Relaxed structures from a DFT study of GaN (P63mc) with Te on 1.39% of the N sites (6.1×10²⁰ cm⁻³); periodic array of neutral dopants, at the undoped r2SCAN lattice

They can include metastable forms, forms that only their symmetry keeps from distorting, and reference structures, such as a clean host or a free molecule. Many lattices were held, and may come from another functional.

A doped cell (72 Ga, 71 N and 1 Te atoms), relaxed in r2SCAN on the undoped crystal's lattice:
144
Lattice="0 11.0292 0 -9.5516 5.5146 0 0 0 15.5533" pbc="T T T"
Te 0 1.838 1.883
N -1.634 4.689 1.95
N -6.266 7.342 1.95
N -3.184 7.353 1.93
N -1.652 10.027 1.95
N -7.918 10.203 1.95
N -6.368 12.867 1.93
N -3.286 12.857 1.95
N -7.9 15.542 1.95
N -4.753 4.582 1.952
N 0 7.379 1.952
N -4.799 10.097 1.952
Ga -3.168 3.667 2.605
Ga -4.702 6.409 2.599
Ga -1.607 6.511 2.599
Ga -3.243 9.139 2.599
Ga -6.383 9.182 2.605
Ga 0 9.209 2.605
Ga -4.85 11.923 2.599
Ga -7.944 12.025 2.599
Ga -6.309 14.654 2.599
Ga 0 4.102 2.758
Ga -7.591 6.221 2.758
Ga -1.961 11.735 2.758
N -3.175 3.671 4.558
N 0 3.735 4.641
N -7.909 6.405 4.641
N -4.765 6.429 4.553
N -1.593 6.446 4.553
N -6.377 9.186 4.558
N -3.194 9.184 4.553
N 0 9.201 4.558
N -4.787 11.944 4.553
N -1.642 11.919 4.641
N -7.958 11.96 4.553
N -6.358 14.698 4.553
Ga 0 1.838 5.175
Ga -4.772 4.593 5.196
Ga -1.619 4.621 5.24
Ga -6.332 7.364 5.24
Ga -3.184 7.353 5.209
Ga 0 7.357 5.196
Ga -7.932 10.136 5.24
Ga -4.779 10.108 5.196
Ga -1.6 10.074 5.24
Ga -6.368 12.867 5.209
Ga -3.22 12.878 5.24
Ga -7.951 15.588 5.24
N 0 1.838 7.132
N -4.778 4.597 7.142
N 0 7.351 7.142
N -4.774 10.111 7.142
N -1.601 4.603 7.173
N -6.357 7.357 7.173
N -3.184 7.353 7.151
N -7.95 10.117 7.173
N -1.594 10.098 7.173
N -6.368 12.867 7.151
N -3.195 12.872 7.173
N -7.958 15.613 7.173
Ga -1.592 0.919 7.78
Ga -6.358 3.672 7.793
Ga -3.194 3.682 7.795
Ga 0 3.676 7.78
Ga -7.96 6.434 7.78
Ga -4.767 6.427 7.793
Ga -1.591 6.444 7.793
Ga -6.358 9.197 7.795
Ga -3.194 9.187 7.793
Ga 0 9.179 7.795
Ga -4.785 11.942 7.793
Ga -7.961 11.959 7.793
N -6.359 3.672 9.734
N -3.192 3.681 9.733
N 0 3.678 9.736
N -7.958 6.433 9.736
N -4.768 6.428 9.734
N -1.591 6.444 9.734
N -6.36 9.196 9.733
N -3.193 9.187 9.734
N 0 9.182 9.733
N -4.784 11.943 9.734
N -1.594 11.947 9.736
N -7.961 11.958 9.734
Ga -1.603 4.605 10.348
Ga -6.354 7.358 10.348
Ga -7.949 10.119 10.348
Ga -1.594 10.096 10.348
Ga -3.197 12.872 10.348
Ga -7.957 15.611 10.348
Ga 0 1.838 10.361
Ga -4.777 4.596 10.378
Ga -3.184 7.353 10.373
Ga 0 7.351 10.378
Ga -4.775 10.111 10.378
Ga -6.368 12.867 10.373
N 0 1.838 12.339
N -4.775 4.595 12.325
N -1.616 4.614 12.29
N -6.339 7.364 12.29
N -3.184 7.353 12.32
N 0 7.354 12.325
N -7.936 10.129 12.29
N -4.777 10.109 12.325
N -1.596 10.08 12.29
N -6.368 12.867 12.32
N -3.212 12.879 12.29
N -7.955 15.595 12.29
Ga 0 3.744 12.856
Ga -7.901 6.4 12.856
Ga -1.65 11.915 12.856
Ga -3.183 3.676 12.953
Ga -4.766 6.43 12.954
Ga -1.594 6.444 12.954
Ga -6.369 9.19 12.953
Ga -3.191 9.185 12.954
Ga 0 9.193 12.953
Ga -4.785 11.945 12.954
Ga -7.958 11.958 12.954
Ga -6.36 14.699 12.954
N 0 3.749 14.797
N -7.897 6.397 14.797
N -1.655 11.912 14.797
N -6.355 3.673 14.905
N -3.168 3.667 14.914
N -4.767 6.424 14.905
N -1.588 6.446 14.905
N -6.384 9.182 14.914
N -3.197 9.188 14.905
N 0 9.21 14.914
N -4.785 11.939 14.905
N -7.963 11.961 14.905
Ga 0 1.838 14.986
Ga -7.944 4.594 15.537
Ga -4.763 4.588 15.547
Ga -1.586 4.61 15.537
Ga -6.358 7.34 15.537
Ga -3.184 7.353 15.534
Ga 0 7.367 15.547
Ga -7.966 10.125 15.537
Ga -4.788 10.103 15.547
Ga -1.608 10.108 15.537
Ga -6.368 12.867 15.534
Ga -3.194 12.854 15.537
